Relaxed structures: LiAg3Cl4

The amount of Mg in LiAg3Cl4 was varied, by putting it in place of one Ag atom in cells of 32 and 16 atoms. In each cell the atoms and the lattice relaxed.

Mg substituting for Ag in LiAg3Cl4 (P-43m), 8.33% Mg, relaxed in PBE (VASP):
{"group": "I-42m", "cell": {"a": 11.824, "c": 11.891}, "sites": [["Ag", "2b", 0, 0, 0.5], ["Ag", "4c", 0, 0.5, 0], ["Ag", "16j", 0.0002, 0.2539, 0.2611], ["Cl", "8i", 0.1188, 0.1188, 0.8885], ["Cl", "8i", 0.1362, 0.1362, 0.3879], ["Cl", "16j", 0.129, 0.3617, 0.1174], ["Li", "8i", 0.2462, 0.2462, 0.002], ["Mg", "2a", 0, 0, 0]]}

Mg substituting for Ag in LiAg3Cl4 (P-43m), 16.7% Mg, relaxed in PBE (VASP):
{"group": "I-4m2", "cell": {"a": 8.222, "c": 12.389}, "sites": [["Ag", "2c", 0, 0.5, 0.25], ["Ag", "8g", 0.2429, 0.2429, 0], ["Cl", "8i", 0, 0.2325, 0.1359], ["Cl", "8i", 0, 0.256, 0.6427], ["Li", "4e", 0, 0, 0.2475], ["Mg", "2d", 0, 0.5, 0.75]]}
